Relaxed structures: CaSn2O4

The amount of Na in CaSn2O4 was varied, by putting it in place of one Ca atom in cells of 56 and 28 atoms. In each cell the atoms and the lattice relaxed.

CaSn2O4 (Imma), relaxed in r2SCAN+rVV10 (our DFT code):
{"group": "Imma", "cell": {"a": 6.224, "b": 7.509, "c": 9.076}, "sites": [["Ca", "4a", 0, 0, 0], ["O", "8h", 0, 0.0675, 0.7512], ["O", "8i", 0.2446, 0.25, 0.9814], ["Sn", "4d", 0.25, 0.25, 0.75], ["Sn", "4e", 0, 0.25, 0.3679]]}

CaSn2O4 (Imma), relaxed in LDA (CP2K):
{"group": "Imma", "cell": {"a": 6.193, "b": 7.414, "c": 9.034}, "sites": [["Ca", "4a", 0, 0, 0], ["O", "8h", 0, 0.0665, 0.7515], ["O", "8i", 0.2426, 0.25, 0.9813], ["Sn", "4d", 0.25, 0.25, 0.75], ["Sn", "4e", 0, 0.25, 0.3695]]}

Na substituting for Ca in CaSn2O4 (Imma), 12.5% Na, relaxed in r2SCAN (our DFT code):
{"group": "C2/m", "cell": {"a": 14.972, "b": 12.513, "c": 11.496, "beta": 127.7}, "sites": [["Ca", "2a", 0, 0, 0], ["Ca", "4f", 0.25, 0.25, 0.5], ["Ca", "4h", 0, 0.2523, 0.5], ["Ca", "4i", 0.2497, 0, 0], ["Na", "2b", 0, 0.5, 0], ["O", "4i", 0.156, 0, 0.254], ["O", "4i", 0.1608, 0.5, 0.2607], ["O", "4i", 0.1622, 0, 0.7525], ["O", "4i", 0.165, 0.5, 0.7545], ["O", "8j", 0.135, 0.1283, 0.5184], ["O", "8j", 0.1354, 0.1224, 0.0197], ["O", "8j", 0.138, 0.3734, 0.5176], ["O", "8j", 0.1453, 0.3742, 0.0215], ["O", "8j", 0.1558, 0.2515, 0.7509], ["O", "8j", 0.1638, 0.2503, 0.2549], ["Sn", "4i", 0.0638, 0, 0.3708], ["Sn", "4i", 0.0676, 0.5, 0.3657], ["Sn", "8j", 0.0668, 0.2513, 0.8721], ["Sn", "8j", 0.2495, 0.3752, 0.2492], ["Sn", "8j", 0.2496, 0.1248, 0.2508]]}

Na substituting for Ca in CaSn2O4 (Imma), 12.5% Na, relaxed in PBEsol (our DFT code):
{"group": "C2/m", "cell": {"a": 14.778, "b": 12.543, "c": 11.605, "beta": 128.53}, "sites": [["Ca", "2a", 0, 0, 0], ["Ca", "4f", 0.25, 0.25, 0.5], ["Ca", "4h", 0, 0.2517, 0.5], ["Ca", "4i", 0.2496, 0.5, 0.9995], ["Na", "2b", 0, 0.5, 0], ["O", "4i", 0.1551, 0, 0.2514], ["O", "4i", 0.1565, 0, 0.7495], ["O", "4i", 0.1589, 0.5, 0.2563], ["O", "4i", 0.1593, 0.5, 0.7513], ["O", "8j", 0.1335, 0.1294, 0.518], ["O", "8j", 0.1338, 0.1211, 0.0186], ["O", "8j", 0.136, 0.3721, 0.5167], ["O", "8j", 0.1426, 0.3755, 0.0198], ["O", "8j", 0.1553, 0.2513, 0.749], ["O", "8j", 0.1581, 0.2501, 0.2517], ["Sn", "4i", 0.0597, 0, 0.37], ["Sn", "4i", 0.0635, 0.5, 0.3651], ["Sn", "8j", 0.0629, 0.2509, 0.8708], ["Sn", "8j", 0.2487, 0.3753, 0.2483], ["Sn", "8j", 0.2496, 0.1248, 0.2506]]}

Na substituting for Ca in CaSn2O4 (Imma), 12.5% Na, relaxed in r2SCAN+rVV10 (our DFT code):
{"group": "C2/m", "cell": {"a": 14.882, "b": 12.47, "c": 11.486, "beta": 128.19}, "sites": [["Ca", "2a", 0, 0, 0], ["Ca", "4f", 0.25, 0.25, 0.5], ["Ca", "4h", 0, 0.2517, 0.5], ["Ca", "4i", 0.2498, 0.5, 0.9996], ["Na", "2b", 0, 0.5, 0], ["O", "4i", 0.1561, 0, 0.2542], ["O", "4i", 0.1595, 0.5, 0.2591], ["O", "4i", 0.1609, 0, 0.7512], ["O", "4i", 0.1629, 0.5, 0.7525], ["O", "8j", 0.1344, 0.1222, 0.0184], ["O", "8j", 0.1347, 0.1283, 0.518], ["O", "8j", 0.1369, 0.3731, 0.5166], ["O", "8j", 0.1428, 0.3746, 0.0193], ["O", "8j", 0.1566, 0.2512, 0.7513], ["O", "8j", 0.1609, 0.2501, 0.2525], ["Sn", "4i", 0.0615, 0, 0.3685], ["Sn", "4i", 0.0647, 0.5, 0.3632], ["Sn", "8j", 0.0639, 0.251, 0.8689], ["Sn", "8j", 0.2483, 0.3753, 0.2482], ["Sn", "8j", 0.2495, 0.1249, 0.2507]]}

Na substituting for Ca in CaSn2O4 (Imma), 12.5% Na, relaxed in HSE06 (our DFT code):
{"group": "C2/m", "cell": {"a": 15.02, "b": 12.488, "c": 11.509, "beta": 127.69}, "sites": [["Ca", "2a", 0, 0, 0], ["Ca", "4f", 0.25, 0.25, 0.5], ["Ca", "4h", 0, 0.2527, 0.5], ["Ca", "4i", 0.2494, 0, 0.9998], ["Na", "2b", 0, 0.5, 0], ["O", "4i", 0.1562, 0, 0.2532], ["O", "4i", 0.1621, 0.5, 0.2614], ["O", "4i", 0.1627, 0, 0.7529], ["O", "4i", 0.1662, 0.5, 0.7556], ["O", "8j", 0.1348, 0.1278, 0.5185], ["O", "8j", 0.1359, 0.123, 0.0204], ["O", "8j", 0.1387, 0.3741, 0.5181], ["O", "8j", 0.1468, 0.3735, 0.0229], ["O", "8j", 0.1556, 0.2518, 0.7497], ["O", "8j", 0.1654, 0.2504, 0.2562], ["Sn", "4i", 0.0646, 0, 0.3718], ["Sn", "4i", 0.0692, 0.5, 0.3668], ["Sn", "8j", 0.0683, 0.2515, 0.8739], ["Sn", "8j", 0.2496, 0.1248, 0.2509], ["Sn", "8j", 0.2498, 0.1248, 0.7501]]}

Na substituting for Ca in CaSn2O4 (Imma), 12.5% Na, relaxed in LDA (CP2K):
{"group": "C2/m", "cell": {"a": 14.689, "b": 12.406, "c": 11.544, "beta": 128.94}, "sites": [["Ca", "2a", 0, 0, 0], ["Ca", "4f", 0.25, 0.25, 0.5], ["Ca", "4h", 0, 0.2509, 0.5], ["Ca", "4i", 0.2494, 0.5, 0.9995], ["Na", "2b", 0, 0.5, 0], ["O", "4i", 0.1562, 0, 0.2513], ["O", "4i", 0.1577, 0.5, 0.2537], ["O", "4i", 0.1583, 0, 0.7499], ["O", "4i", 0.1596, 0.5, 0.7507], ["O", "8j", 0.1333, 0.1213, 0.0182], ["O", "8j", 0.1343, 0.1289, 0.5182], ["O", "8j", 0.1354, 0.372, 0.5164], ["O", "8j", 0.1405, 0.3758, 0.0185], ["O", "8j", 0.1571, 0.2508, 0.7486], ["O", "8j", 0.1573, 0.2498, 0.2505], ["Sn", "4i", 0.0596, 0, 0.37], ["Sn", "4i", 0.0623, 0.5, 0.3648], ["Sn", "8j", 0.0618, 0.251, 0.8704], ["Sn", "8j", 0.2472, 0.3755, 0.2473], ["Sn", "8j", 0.2496, 0.1249, 0.2507]]}

Na substituting for Ca in CaSn2O4 (Imma), 25% Na, relaxed in r2SCAN (our DFT code):
{"group": "P2/m", "cell": {"a": 7.417, "b": 6.264, "c": 9.066, "beta": 92.93}, "sites": [["Ca", "1a", 0, 0, 0], ["Ca", "1f", 0, 0.5, 0.5], ["Ca", "1h", 0.5, 0.5, 0.5], ["Na", "1d", 0.5, 0, 0], ["O", "2m", 0.0753, 0, 0.2471], ["O", "2m", 0.4457, 0, 0.2619], ["O", "2n", 0.0614, 0.5, 0.2498], ["O", "2n", 0.432, 0.5, 0.2534], ["O", "4o", 0.2368, 0.2504, 0.0201], ["O", "4o", 0.2567, 0.2548, 0.4828], ["Sn", "2m", 0.2666, 0, 0.6327], ["Sn", "2n", 0.2372, 0.5, 0.8732], ["Sn", "4o", 0.2537, 0.2492, 0.2489]]}

Na substituting for Ca in CaSn2O4 (Imma), 25% Na, relaxed in PBEsol (our DFT code):
{"group": "P2/m", "cell": {"a": 7.306, "b": 6.283, "c": 9.048, "beta": 91.0}, "sites": [["Ca", "1a", 0, 0, 0], ["Ca", "1f", 0, 0.5, 0.5], ["Ca", "1h", 0.5, 0.5, 0.5], ["Na", "1d", 0.5, 0, 0], ["O", "2m", 0.0663, 0, 0.2501], ["O", "2m", 0.4457, 0, 0.2576], ["O", "2n", 0.063, 0.5, 0.252], ["O", "2n", 0.4414, 0.5, 0.25], ["O", "4o", 0.2404, 0.2474, 0.019], ["O", "4o", 0.2539, 0.2571, 0.4831], ["Sn", "2m", 0.2585, 0, 0.6328], ["Sn", "2n", 0.2442, 0.5, 0.8726], ["Sn", "4o", 0.2544, 0.2489, 0.2482]]}

Na substituting for Ca in CaSn2O4 (Imma), 25% Na, relaxed in r2SCAN+rVV10 (our DFT code):
{"group": "P2/m", "cell": {"a": 7.357, "b": 6.238, "c": 8.951, "beta": 90.25}, "sites": [["Ca", "1a", 0, 0, 0], ["Ca", "1f", 0, 0.5, 0.5], ["Ca", "1h", 0.5, 0.5, 0.5], ["Na", "1d", 0.5, 0, 0], ["O", "2m", 0.0784, 0, 0.2484], ["O", "2m", 0.452, 0, 0.258], ["O", "2n", 0.0781, 0.5, 0.2534], ["O", "2n", 0.4504, 0.5, 0.2444], ["O", "4o", 0.2486, 0.2484, 0.016], ["O", "4o", 0.2593, 0.2544, 0.4829], ["Sn", "2m", 0.2599, 0, 0.6355], ["Sn", "2n", 0.2507, 0.5, 0.8677], ["Sn", "4o", 0.2615, 0.2487, 0.2466]]}

Na substituting for Ca in CaSn2O4 (Imma), 25% Na, relaxed in HSE06 (our DFT code):
{"group": "P2/m", "cell": {"a": 7.445, "b": 6.253, "c": 9.075, "beta": 93.32}, "sites": [["Ca", "1a", 0, 0, 0], ["Ca", "1f", 0, 0.5, 0.5], ["Ca", "1h", 0.5, 0.5, 0.5], ["Na", "1d", 0.5, 0, 0], ["O", "2m", 0.0753, 0, 0.2473], ["O", "2m", 0.4434, 0, 0.2627], ["O", "2n", 0.0601, 0.5, 0.25], ["O", "2n", 0.428, 0.5, 0.2551], ["O", "4o", 0.2343, 0.2518, 0.0215], ["O", "4o", 0.2567, 0.2536, 0.483], ["Sn", "2m", 0.269, 0, 0.6322], ["Sn", "2n", 0.2346, 0.5, 0.8747], ["Sn", "4o", 0.2522, 0.2493, 0.2495]]}

Na substituting for Ca in CaSn2O4 (Imma), 25% Na, relaxed in LDA (CP2K):
{"group": "P2/m", "cell": {"a": 7.256, "b": 6.216, "c": 8.942, "beta": 90.33}, "sites": [["Ca", "1a", 0, 0, 0], ["Ca", "1f", 0, 0.5, 0.5], ["Ca", "1h", 0.5, 0.5, 0.5], ["Na", "1d", 0.5, 0, 0], ["O", "2m", 0.0692, 0, 0.2501], ["O", "2m", 0.4454, 0, 0.2551], ["O", "2n", 0.0688, 0.5, 0.2525], ["O", "2n", 0.4435, 0.5, 0.2481], ["O", "4o", 0.2437, 0.2468, 0.0177], ["O", "4o", 0.2547, 0.2567, 0.4829], ["Sn", "2m", 0.2569, 0, 0.6329], ["Sn", "2n", 0.2473, 0.5, 0.8722], ["Sn", "4o", 0.2563, 0.2487, 0.2471]]}
